Computed properties of LuCoIn5 (P4/mmm)

This crystal was derived from YCoIn5 (P4/mmm) by replacing Y by Lu.

Structure relaxed by r2SCAN in our DFT code. Relaxed separately: the hybrid HSE06 (our DFT code) and PBEsol (our DFT code).

Computing times, on virtual CPUs of a shared AMD EPYC server
Method | k-points | One run
r2SCAN (our DFT code) | 8×8×5 | 42 s on 1 CPU
PBEsol (our DFT code) | 8×8×5 | 28 s on 1 CPU
MS1 (VASP) | 8×8×5 | not given
r2SCAN+rVV10 (our DFT code) | 8×8×5 | 25 s on 1 CPU
HSE06 (our DFT code) | 7×7×4 | 46 s on 4 CPUs
One run is the wall time to compute the 7-atom cell from scratch, at fixed geometry with those k-points, plus any analysis of its bands, orbitals and charges, which differs between methods.

The properties listed below are for a state with no moment on Co. The resistivity is only the part that phonons cause in a perfect, ordered crystal, by the Boltzmann equation with harmonic phonons and no thermal expansion. In tests, half of 74 compounds measured 1.1 to 2 times r2SCAN's value, or 1.2 to 2.1 times PBEsol's, in part from their defects. A quarter measured more, carbides often several times as much, and a few about a third less than was computed. The mean over directions is the inverse of the mean conductivity, and is near a polycrystal's value. HSE06 tends to make a metal's bands too wide and its moments too large, so a GGA is often nearer to measurement.

The crystal is tetragonal (P4/mmm). Its primitive cell in POSCAR format:
LuCoIn5
1.0
4.5175 0 0
0 4.5175 0
0 0 7.3729
Co Lu In
1 1 5
Direct
0 0 0.5
0 0 0
0.5 0.5 0
0 0.5 0.305
0 0.5 0.695
0.5 0 0.305
0.5 0 0.695

Formation energy (eV/atom): r2SCAN gives −0.250, HSE06 gives −0.176, PBEsol gives −0.244
Volume per atom (Å³): r2SCAN gives 21.50, HSE06 gives 21.55, PBEsol gives 21.01
Resistivity from phonons at 300 K (mean over directions), in μΩ cm: r2SCAN gives 14.2, PBEsol gives 13.3
Bulk modulus (GPa): HSE06 gives 77, PBEsol gives 80

It has no band gap in r2SCAN, and the states at the Fermi level are mainly In p and Co d. It has none in HSE06 either.

At 0 K, r2SCAN finds no imaginary vibration in a supercell of 126 atoms.